Relaxed structures: HfAsO4F

One point defect at a time was put into HfAsO4F: F vacancy; As vacancy; As interstitial. The perfect cell has 28 atoms. Its lattice was held, and the atoms relaxed.

HfAsO4F (C2/m), relaxed in HSE06:
{"group": "C2/m", "cell": {"a": 8.819, "b": 6.673, "c": 6.429, "beta": 107.7}, "sites": [["As", "4i", 0.1502, 0.5, 0.292], ["F", "4i", 0.0231, 0, 0.8344], ["Hf", "4i", 0.2159, 0, 0.1186], ["O", "4i", 0.0425, 0.5, 0.7408], ["O", "4i", 0.2347, 0, 0.4533], ["O", "8j", 0.1982, 0.3145, 0.142]]}

HfAsO4F (C2/m), relaxed in PBEsol:
{"group": "C2/m", "cell": {"a": 8.795, "b": 6.664, "c": 6.399, "beta": 107.36}, "sites": [["As", "4i", 0.1496, 0.5, 0.2948], ["F", "4i", 0.0226, 0, 0.8324], ["Hf", "4i", 0.215, 0, 0.115], ["O", "4i", 0.0445, 0.5, 0.7344], ["O", "4i", 0.2292, 0, 0.451], ["O", "8j", 0.1973, 0.3145, 0.1384]]}

HfAsO4F (C2/m), relaxed in r2SCAN:
{"group": "C2/m", "cell": {"a": 8.796, "b": 6.658, "c": 6.416, "beta": 107.49}, "sites": [["As", "4i", 0.1497, 0.5, 0.2935], ["F", "4i", 0.0239, 0, 0.8335], ["Hf", "4i", 0.2153, 0, 0.1179], ["O", "4i", 0.0435, 0.5, 0.7356], ["O", "4i", 0.2308, 0, 0.4534], ["O", "8j", 0.1962, 0.3142, 0.1401]]}

A neutral F vacancy in HfAsO4F (C2/m), 28-atom cell, spin-polarized, relaxed in HSE06:
27
Lattice="0 -6.6732 0 2.4505 3.3366 6.1263 -8.8187 0 -0.0063" pbc="T T T"
F -4.473 -3.258 0.142
Hf -7.139 -0.018 0.731
O -2.858 -5.351 0.821
Hf -2.536 -3.233 0.839
O -7.363 -2.112 0.893
O -7.153 -4.543 0.955
O -2.875 -1.124 0.975
F -0.525 -0.036 1.076
O -5.327 -0.361 1.488
O -0.755 -3.49 1.637
As -7.947 -3.355 1.881
As -3.713 0.121 1.94
O -3.257 -3.291 2.749
O -7.71 0.233 2.746
O 1.291 -3.274 3.457
O -3.018 -0.34 3.53
As -2.779 -3.389 4.337
As 1.561 0.083 4.308
O -1.145 -3.443 4.54
O -5.627 -0.054 4.491
O -3.602 2.007 5.079
F -5.913 -3.165 5.179
O 0.761 -1.127 5.169
O -3.474 -2.197 5.329
Hf -3.827 -0.073 5.315
O 0.929 1.291 5.328
Hf 0.679 -3.251 5.555

A neutral F vacancy in HfAsO4F (C2/m), 28-atom cell, spin-polarized, relaxed in PBEsol:
27
Lattice="0 -6.6636 0 2.4641 3.3318 6.1174 -8.7947 0 -0.0353" pbc="T T T"
F -4.474 -3.217 0.162
Hf -7.123 -0.018 0.685
O -2.884 -5.34 0.786
Hf -2.521 -3.236 0.806
O -7.392 -2.112 0.827
O -7.109 -4.541 0.926
O -2.843 -1.139 0.954
F -0.527 -0.019 1.078
O -5.336 -0.397 1.485
O -0.779 -3.557 1.67
As -7.938 -3.36 1.863
As -3.703 0.098 1.938
O -3.267 -3.283 2.715
O 1.077 0.267 2.733
O 1.333 -3.24 3.462
O -2.942 -0.302 3.541
As -2.746 -3.381 4.305
As 1.594 0.08 4.279
O -5.557 -0.104 4.398
O -1.098 -3.477 4.5
F -5.883 -3.118 5.133
O -3.615 2.025 5.076
O 0.759 -1.123 5.164
O -3.422 -2.176 5.324
Hf -3.798 -0.062 5.313
O 0.996 1.294 5.344
Hf 0.706 -3.244 5.547

A neutral F vacancy in HfAsO4F (C2/m), 28-atom cell, spin-polarized, relaxed in r2SCAN:
27
Lattice="0 -6.6584 0 2.4546 3.3292 6.1252 -8.7959 0 -0.0213" pbc="T T T"
F -4.471 -3.214 0.155
Hf -7.122 -0.014 0.713
O -2.894 -5.337 0.8
Hf -2.528 -3.223 0.829
O -7.404 -2.099 0.853
O -7.108 -4.529 0.951
O -2.849 -1.125 0.973
F -0.531 0.026 1.081
O -5.319 -0.406 1.482
O -0.766 -3.546 1.656
As -7.935 -3.349 1.871
As -3.71 0.114 1.942
O -3.264 -3.273 2.737
O 1.098 0.256 2.752
O 1.312 -3.233 3.455
O -2.961 -0.329 3.529
As -2.759 -3.387 4.321
As 1.578 0.078 4.3
O -5.587 -0.119 4.449
O -1.121 -3.479 4.517
O -3.609 2.005 5.065
F -5.884 -3.142 5.158
O 0.745 -1.119 5.164
O -3.426 -2.188 5.333
Hf -3.801 -0.072 5.308
O 0.99 1.296 5.345
Hf 0.692 -3.238 5.552

A neutral As vacancy in HfAsO4F (C2/m), 28-atom cell, spin-polarized, relaxed in HSE06:
27
Lattice="0 -6.6732 0 2.4505 3.3366 6.1263 -8.8187 0 -0.0063" pbc="T T T"
O -7.322 -4.533 0.649
O -7.322 -2.14 0.649
Hf -7.09 0 0.656
Hf -2.643 -3.337 0.778
F -0.494 0 0.866
O -2.933 -5.412 0.964
O -2.933 -1.261 0.964
F -4.862 -3.337 1.098
O -5.323 0 1.606
As -8 -3.337 1.663
O -0.816 -3.337 1.716
As -3.678 0 1.798
O -7.76 0 2.515
O -3.123 -3.337 2.828
O -7.374 -3.337 3.195
O -3.484 0 3.451
As -2.555 -3.337 4.358
O -0.91 -3.337 4.557
O 1.792 0 4.929
F -5.719 -3.337 4.964
F -1.415 0 5.126
Hf 0.987 -3.337 5.201
O -3.25 -2.086 5.264
O -3.25 2.086 5.264
O 1.028 -1.106 5.41
O 1.028 1.106 5.41
Hf -3.439 0 5.484

A neutral As vacancy in HfAsO4F (C2/m), 28-atom cell, spin-polarized, relaxed in PBEsol:
27
Lattice="0 -6.6636 0 2.4641 3.3318 6.1174 -8.7947 0 -0.0353" pbc="T T T"
O -7.299 -4.531 0.629
O -7.299 -2.133 0.629
Hf -2.641 -3.332 0.767
Hf -7.12 0 0.777
O -2.883 -5.41 0.859
O -2.883 -1.253 0.859
F -0.569 0 0.928
F -4.84 -3.332 1.086
O -5.281 0 1.592
As -7.971 -3.332 1.674
O -0.83 -3.332 1.711
As -3.628 0 1.755
O 1.017 0 2.6
O -3.149 -3.332 2.787
O -7.306 -3.332 3.203
O -3.381 0 3.407
As -2.546 -3.332 4.33
O -0.879 -3.332 4.482
O 1.746 0 4.772
F -5.718 -3.332 5.019
F -1.361 0 5.107
Hf 0.975 -3.332 5.244
O -3.219 -2.059 5.235
O -3.219 2.059 5.235
O 1.065 -1.094 5.36
O 1.065 1.094 5.36
Hf -3.397 0 5.461

A neutral As vacancy in HfAsO4F (C2/m), 28-atom cell, spin-polarized, relaxed in r2SCAN:
27
Lattice="0 -6.6584 0 2.4546 3.3292 6.1252 -8.7959 0 -0.0213" pbc="T T T"
O -7.313 -4.527 0.638
O -7.313 -2.131 0.638
Hf -7.087 0 0.674
Hf -2.635 -3.329 0.76
O -2.922 -5.403 0.92
O -2.922 -1.256 0.92
F -0.508 0 0.896
F -4.852 -3.329 1.088
O -5.314 0 1.62
As -7.983 -3.329 1.666
O -0.827 -3.329 1.728
As -3.663 0 1.781
O -7.764 0 2.526
O -3.143 -3.329 2.811
O -7.329 -3.329 3.19
O -3.433 0 3.431
As -2.546 -3.329 4.338
O -0.895 -3.329 4.52
O 1.826 0 4.894
F -5.697 -3.329 4.972
F -1.389 0 5.112
Hf 0.986 -3.329 5.218
O -3.229 -2.076 5.259
O -3.229 2.076 5.259
O 1.056 -1.115 5.401
O 1.056 1.115 5.401
Hf -3.423 0 5.474

A neutral As interstitial in HfAsO4F (C2/m), 28-atom cell, spin-polarized, relaxed in HSE06:
29
Lattice="0 -6.6732 0 2.4505 3.3366 6.1263 -8.8187 0 -0.0063" pbc="T T T"
Hf -2.663 -3.321 0.609
O -7.392 -2.009 0.696
Hf -7.179 0.111 0.702
O -3.002 -5.416 0.924
O -7.247 -4.465 1.039
F -4.896 -3.275 1.009
O -2.927 -1.222 0.951
F -0.465 0.055 1.131
O -0.915 -3.641 1.465
O -5.317 -0.08 1.581
As 0.656 -3.203 1.869
As -3.695 0.011 1.853
O -3.213 -3.183 2.731
O -7.448 0.114 2.94
O -3.233 0.042 3.413
O 0.928 -3.951 3.521
As -6.665 -1.351 3.781
As -6.6 1.427 3.914
As -2.795 -3.279 4.309
O -1.194 -3.301 4.648
O -5.577 -0.301 4.678
F -5.921 -3.168 5.136
O 0.917 -1.442 5.052
F -1.43 0.069 5.077
O -3.565 2.146 5.156
O -3.507 -2.071 5.298
O 1.185 1.318 5.401
Hf -3.689 0.047 5.5
Hf 0.586 -3.371 5.609

A neutral As interstitial in HfAsO4F (C2/m), 28-atom cell, spin-polarized, relaxed in PBEsol:
29
Lattice="0 -6.6636 0 2.4641 3.3318 6.1174 -8.7947 0 -0.0353" pbc="T T T"
Hf -2.648 -3.32 0.566
O -7.381 -1.993 0.663
Hf -7.157 0.121 0.668
O -3.014 -5.406 0.883
O -2.901 -1.23 0.93
O -7.214 -4.454 1.005
F -4.876 -3.254 1.002
F -0.461 0.068 1.125
O -0.937 -3.696 1.488
O -5.322 -0.12 1.596
As -3.685 0.005 1.848
As 0.635 -3.195 1.883
O -3.237 -3.159 2.695
O -7.447 0.127 2.894
O -3.176 0.061 3.406
O 0.971 -3.931 3.538
As -6.648 -1.363 3.722
As -6.513 1.405 3.888
As -2.765 -3.272 4.27
O -1.149 -3.315 4.596
O -5.537 -0.298 4.639
F -1.42 0.075 5.04
F -5.887 -3.152 5.079
O 0.909 -1.422 5.054
O -3.56 2.15 5.147
O -3.468 -2.059 5.295
O 1.213 1.302 5.415
Hf -3.65 0.05 5.489
Hf 0.617 -3.367 5.602

A neutral As interstitial in HfAsO4F (C2/m), 28-atom cell, spin-polarized, relaxed in r2SCAN:
29
Lattice="0 -6.6584 0 2.4546 3.3292 6.1252 -8.7959 0 -0.0213" pbc="T T T"
Hf -2.653 -3.318 0.588
O -7.387 -1.998 0.678
Hf -7.163 0.117 0.692
O -3.011 -5.401 0.905
O -2.914 -1.227 0.937
O -7.229 -4.453 1.029
F -4.883 -3.257 1.004
F -0.473 0.065 1.14
O -0.926 -3.665 1.484
O -5.309 -0.104 1.581
As -3.685 0.005 1.849
As 0.64 -3.191 1.879
O -3.23 -3.165 2.719
O -7.436 0.119 2.923
O -3.194 0.043 3.404
O 0.942 -3.946 3.529
As -6.641 -1.354 3.755
As -6.549 1.423 3.893
As -2.777 -3.269 4.291
O -1.17 -3.295 4.62
O -5.546 -0.305 4.66
F -5.899 -3.155 5.123
O 0.919 -1.43 5.055
F -1.416 0.078 5.057
O -3.549 2.141 5.15
O -3.479 -2.061 5.299
O 1.215 1.309 5.409
Hf -3.663 0.05 5.493
Hf 0.603 -3.365 5.609
